Crystal record: PbMg2SeTe2 (P3m1)

This crystal was derived from PbCd2SeTe2 (P3m1; itself made from CdTe by substitution) by replacing Cd by Mg.

Method
r2SCAN: meta-GGA DFT (VASP), gave the structure
HSE06: hybrid DFT (VASP), at the r2SCAN geometry
PBEsol: plane-wave DFT (VASP), relaxed for itself
SevenNet-0: machine-learned potential, relaxed for itself

Computing times, on virtual CPUs of a shared AMD EPYC server
Method | k-points | One run
r2SCAN (VASP) | 11×11×3 | 5.5 min on 2 CPUs
PBEsol (VASP) | 11×11×3 | 2.1 min on 1 CPU
MS2 (VASP) | 11×11×3 | 9.9 min on 1 CPU
HLE17 (VASP) | 11×11×3 | 13 min on 1 CPU
HSE06 (VASP) | 6×6×2 | 3.6 min on 16 CPUs
SevenNet-0 | n/a | under 1 s on 1 CPU
One run is the wall time to compute the 6-atom cell from scratch, at fixed geometry with those k-points, plus any analysis of its bands, orbitals and charges, which differs between methods.

A machine-learned potential finds that this structure, once disturbed, distorts and gains at least 50 meV per atom. Spin-orbit coupling is left out of the properties listed below, though the crystal holds Pb and Te.

Structure
The crystal is trigonal (P3m1). Its primitive cell in extended XYZ format, in Å:
6
Lattice="4.4389 0 0 -2.2194 3.8442 0 0 0 12.2101" pbc="T T T"
Se 0 2.563 11.607
Mg 0 0 0.071
Mg 2.219 1.281 3.868
Te 0 0 2.925
Te 2.219 1.281 6.721
Pb 0 2.563 8.386

Properties
Band gap (eV): r2SCAN gives 1.46, HSE06 gives 1.75, PBEsol gives 1.13
Formation energy (eV/atom): r2SCAN gives −0.862, PBEsol gives −0.649, SevenNet-0 gives −0.780
Volume per atom (Å³): r2SCAN gives 34.73, PBEsol gives 34.18, SevenNet-0 gives 35.17
Bulk modulus (GPa): SevenNet-0 gives 33
Harmonic-mean electron mass (m_e): r2SCAN gives 0.632, PBEsol gives 0.570
Harmonic-mean hole mass (m_e): r2SCAN gives 0.64, PBEsol gives 0.59

In r2SCAN the gap is indirect; the valence edge is mainly Te p and Se p; the conduction edge is mainly Pb p and Te p.

Stability
At 0 K, SevenNet-0 finds no imaginary vibration in a supercell of 24 atoms.